Relaxed structures: Mg2InCr3S8

In Mg2InCr3S8, one Mg atom in 4 was replaced by Fe, Cu or Ag. All runs used one cell of 28 atoms, in which the atoms and the lattice relaxed.

Fe substituting for Mg in Mg2InCr3S8 (R-3m), 1 in 4, spin-polarized, not the ground state, relaxed in r2SCAN:
28
Lattice="-3.6207 6.2712 0 7.2414 0 0 -3.6207 2.0904 -12.0257" pbc="T T T"
In 3.621 2.09 -12.019
Mg -3.621 6.271 -11.287
S -3.621 4.043 -10.331
S 0 4.181 -10.291
S -5.55 7.385 -10.331
S -1.691 7.385 -10.331
Cr -1.812 3.134 -8.998
Cr 1.812 3.134 -8.998
Cr 0 6.274 -8.998
S 3.621 2.09 -7.654
S 0 2.225 -7.689
S -1.694 5.159 -7.689
S 1.694 5.159 -7.689
Mg -3.621 6.271 -6.755
In 0 4.181 -6.013
Fe 3.621 2.09 -5.255
S -1.746 3.173 -4.369
S 1.746 3.173 -4.369
S 0 6.197 -4.369
S -3.621 6.271 -4.293
Cr 0 2.083 -3.025
Cr -1.817 5.23 -3.025
Cr 1.817 5.23 -3.025
S 0 4.181 -1.759
S 1.692 0.977 -1.691
S 5.55 0.977 -1.691
S 3.621 4.318 -1.691
Mg 3.621 2.09 -0.741

Fe substituting for Mg in Mg2InCr3S8 (R-3m), 1 in 4, spin-polarized, not the ground state, relaxed in PBEsol:
28
Lattice="-3.5762 6.1942 0 7.1524 0 0 -3.5762 2.0647 -11.9228" pbc="T T T"
In 3.576 2.065 -11.913
Mg -3.576 6.194 -11.205
S -3.576 3.99 -10.208
S 0 4.129 -10.173
S -5.485 7.297 -10.208
S -1.667 7.297 -10.208
Cr -1.791 3.095 -8.911
Cr 1.791 3.095 -8.911
Cr 0 6.198 -8.911
S 3.576 2.065 -7.57
S 0 2.202 -7.645
S -1.669 5.093 -7.645
S 1.669 5.093 -7.645
Mg -3.576 6.194 -6.685
In 0 4.129 -5.953
Fe 3.576 2.065 -5.219
S -1.749 3.12 -4.323
S 1.749 3.12 -4.323
S 0 6.149 -4.323
S -3.576 6.194 -4.237
Cr 0 2.055 -3.01
Cr -1.796 5.167 -3.01
Cr 1.796 5.167 -3.01
S 0 4.129 -1.785
S 1.667 0.962 -1.709
S 5.486 0.962 -1.709
S 3.576 4.27 -1.709
Mg 3.576 2.065 -0.72

Cu substituting for Mg in Mg2InCr3S8 (R-3m), 1 in 4, spin-polarized, not the ground state, relaxed in r2SCAN:
28
Lattice="-3.5997 6.2348 0 7.1994 0 0 -3.5997 2.0783 -12.0572" pbc="T T T"
Mg -3.6 6.235 -11.323
S -3.6 4.021 -10.361
S -5.517 7.342 -10.361
S -1.682 7.342 -10.361
S 0 4.157 -10.312
Cr -1.814 3.109 -9.014
Cr 1.814 3.109 -9.014
Cr 0 6.251 -9.014
S 3.6 2.078 -7.664
S 0 2.206 -7.71
S -1.69 5.132 -7.71
S 1.69 5.132 -7.71
Mg -3.6 6.235 -6.746
In 0 4.157 -6.044
Cu 3.6 2.078 -5.261
S -1.733 3.156 -4.378
S 1.733 3.156 -4.378
S 0 6.158 -4.378
S -3.6 6.235 -4.3
Cr 0 2.084 -3.046
Cr -1.795 5.193 -3.046
Cr 1.795 5.193 -3.046
S 0 4.157 -1.756
S 1.686 0.974 -1.704
S 5.513 0.974 -1.704
S 3.6 4.288 -1.704
Mg 3.6 2.078 -0.724
In 0 0 -0.002

Cu substituting for Mg in Mg2InCr3S8 (R-3m), 1 in 4, spin-polarized, not the ground state, relaxed in PBEsol:
28
Lattice="-3.5553 6.158 0 7.1106 0 0 -3.5553 2.0527 -11.9624" pbc="T T T"
Mg -3.555 6.158 -11.254
S -3.555 3.966 -10.245
S 0 4.105 -10.202
S -5.454 7.254 -10.245
S -1.657 7.254 -10.245
Cr -1.795 3.069 -8.93
Cr 1.795 3.069 -8.93
Cr 0 6.178 -8.93
S 0 2.186 -7.672
S -1.663 5.065 -7.672
S 1.663 5.065 -7.672
S 3.555 2.053 -7.599
Mg -3.555 6.158 -6.68
In 0 4.105 -5.966
Cu 3.555 2.053 -5.234
S -1.726 3.109 -4.323
S 1.726 3.109 -4.323
S 0 6.098 -4.323
S -3.555 6.158 -4.25
Cr 0 2.066 -3.042
Cr -1.766 5.125 -3.042
Cr 1.766 5.125 -3.042
S 0 4.105 -1.776
S 1.661 0.959 -1.728
S 5.449 0.959 -1.728
S 3.555 4.24 -1.728
Mg 3.555 2.053 -0.705
In -3.555 6.158 -0.009

Ag substituting for Mg in Mg2InCr3S8 (R-3m), 1 in 4, spin-polarized, not the ground state, relaxed in r2SCAN:
28
Lattice="-3.6185 6.2674 0 7.237 0 0 -3.6185 2.0892 -12.17" pbc="T T T"
Mg -3.619 6.267 -11.413
S -3.619 4.04 -10.478
S -5.548 7.381 -10.478
S -1.689 7.381 -10.478
S 0 4.178 -10.425
Cr -1.818 3.129 -9.137
Cr 1.818 3.129 -9.137
Cr 0 6.278 -9.137
S 3.619 2.089 -7.885
S 0 2.216 -7.796
S -1.699 5.159 -7.796
S 1.699 5.159 -7.796
Mg -3.619 6.267 -6.795
In 0 4.178 -6.138
Ag 3.619 2.089 -5.383
S -1.653 3.224 -4.352
S 1.653 3.224 -4.352
S 0 6.087 -4.352
S -3.619 6.267 -4.314
Cr 0 2.102 -3.03
Cr -1.798 5.216 -3.03
Cr 1.798 5.216 -3.03
S 1.695 0.979 -1.701
S 5.542 0.979 -1.701
S 0 4.178 -1.724
S 3.619 4.31 -1.701
Mg 3.619 2.089 -0.729
In -3.619 6.267 -0.005

Ag substituting for Mg in Mg2InCr3S8 (R-3m), 1 in 4, spin-polarized, not the ground state, relaxed in PBEsol:
28
Lattice="-3.5727 6.1881 0 7.1454 0 0 -3.5727 2.0627 -12.0839" pbc="T T T"
Mg -3.573 6.188 -11.352
S -3.573 3.984 -10.37
S -5.482 7.29 -10.37
S -1.664 7.29 -10.37
S 0 4.125 -10.323
Cr -1.796 3.088 -9.063
Cr 1.796 3.088 -9.063
Cr 0 6.199 -9.063
S 3.573 2.063 -7.823
S 0 2.194 -7.768
S -1.673 5.091 -7.768
S 1.673 5.091 -7.768
Mg -3.573 6.188 -6.733
In 0 4.125 -6.074
Ag 3.573 2.063 -5.358
S -1.644 3.176 -4.3
S 1.644 3.176 -4.3
S 0 6.023 -4.3
S -3.573 6.188 -4.262
Cr 0 2.08 -3.024
Cr -1.772 5.148 -3.024
Cr 1.772 5.148 -3.024
S 1.669 0.964 -1.724
S 5.476 0.964 -1.724
S 0 4.125 -1.746
S 3.573 4.26 -1.724
Mg 3.573 2.063 -0.709
In -3.573 6.188 -0.007
